Crystal record: CuInTeS (P1)

This crystal was modelled from CuInSe2 (I-42d) by replacing 50% of the Se by S in an ordered pattern, then rearranging the Cu and In atoms into a pattern of space group P1, then replacing Se by Te.

How was it computed?
We optimised the atoms and lattice with plane-wave PBEsol. For comparison we relaxed it with the hybrid HSE06 and the hybrid B3LYP+SOC.

Computing times, on virtual CPUs of a shared AMD EPYC server
Method | k-points | One run
PBEsol | 4×4×3 | 2.4 min on 1 CPU
r2SCAN | 4×4×3 | 84 s on 2 CPUs
HSE06 | 3×3×2 | 3.1 min on 2 CPUs
B3LYP+SOC | 3×3×2 | 9.4 min on 16 CPUs
One run is the wall time to compute the 16-atom cell from scratch, at fixed geometry with those k-points, plus any analysis of its bands, orbitals and charges, which differs between methods. Semilocal runs correct the energies, forces and stresses of HSE06 and B3LYP+SOC for a coarse k-mesh, and a single run's time leaves them out.

The formation energy's elemental references include the S8 molecule. B3LYP is a global hybrid with parameters that were fitted to molecules. The HSE06 k-mesh is coarse, which can put its gap about 0.1 eV off.

What does the calculation predict?
Property | PBEsol | HSE06 | B3LYP+SOC
Band gap (eV) | 0.00 | 0.47 | n/a
Formation energy (eV/atom) | −0.320 | −0.475 | n/a
Volume per atom (Å³) | 24.81 | 25.73 | 27.29
Harmonic-mean electron mass (m_e) | n/a | 0.103 | n/a

It has no band gap in PBEsol.

What is known of its stability?
At 0 K, r2SCAN in a DFT program finds no imaginary vibration at the zone centre.

Where are the atoms?
Triclinic, P1 (No. 1), with a = 7.124 Å, b = 7.132 Å, c = 8.267 Å, α = 89.7°, β = 89.9°, γ = 70.9°
Cu (0.515, 0.986, 0.782), (0.968, 0.039, 0.015), (0.518, 0.465, 0.962), (0.025, 0.990, 0.480)
In (0.023, 0.476, 0.262), (0.489, 0.507, 0.530), (0.483, 0.041, 0.220), (0.982, 0.496, 0.751)
S (0.636, 0.133, 0.978), (0.112, 0.650, 0.505), (0.608, 0.647, 0.770), (0.110, 0.107, 0.245)
Te (0.608, 0.617, 0.229), (0.136, 0.092, 0.751), (0.142, 0.655, 0.002), (0.645, 0.098, 0.518)